Relaxed structures from a DFT study of interstitial Mg in ZnSe (F-43m)

They can include metastable forms and reference structures, such as a clean host or a free molecule. Learned potentials proposed many of the starting structures, and made any amorphous part.

A periodic cell (MgSe27Zn27), relaxed in DD-RSH-CAM:
55
Lattice="-8.4998 0 8.4998 0 8.4998 8.4998 -8.4998 8.4998 0" pbc="T T T"
Zn -5.69 5.681 0.024
Zn -2.824 0.025 2.831
Zn -5.657 2.837 2.844
Zn -8.476 5.68 2.815
Zn -5.669 8.49 2.831
Zn -8.502 11.331 2.843
Se -4.251 4.257 4.25
Se -7.079 7.078 4.25
Se -9.919 9.923 4.253
Zn -8.513 8.492 5.612
Zn -5.671 0.025 5.675
Zn -2.845 2.84 5.657
Zn -5.666 5.671 5.667
Zn -0.021 5.679 5.691
Zn -2.833 8.494 5.669
Zn -11.229 5.764 5.771
Zn -5.81 11.191 5.811
Se -7.084 4.244 7.087
Se -9.867 7.118 7.138
Se -4.248 7.08 7.084
Se -12.75 9.923 7.083
Se -9.928 12.743 7.072
Se -7.16 9.825 7.165
Zn -8.5 0.023 8.501
Zn -8.498 5.617 8.503
Zn -2.809 5.681 8.479
Zn -11.391 8.495 8.49
Zn -5.611 8.492 8.514
Zn -14.159 11.333 8.498
Zn -2.84 11.333 8.501
Zn -8.502 11.397 8.502
Se -9.842 9.829 9.845
Se -9.915 4.242 9.916
Se -12.75 7.076 9.921
Se -7.13 7.117 9.873
Se -15.575 9.924 9.925
Se -4.247 9.919 9.919
Se -12.708 12.74 9.902
Se -7.07 12.743 9.931
Se -9.91 15.594 9.915
Zn -5.763 5.764 11.239
Zn -11.195 11.202 11.194
Zn -11.332 5.67 11.335
Zn -8.489 8.495 11.391
Se -9.906 12.742 12.712
Se -9.918 7.079 12.755
Se -12.753 9.919 12.75
Se -7.081 9.921 12.753
Se -15.595 12.735 12.796
Mg -12.756 12.724 12.756
Se -12.743 15.596 12.757
Zn -8.498 11.335 14.159
Se -9.923 9.924 15.576
Se -12.792 12.741 15.597
Se -15.587 15.595 15.589
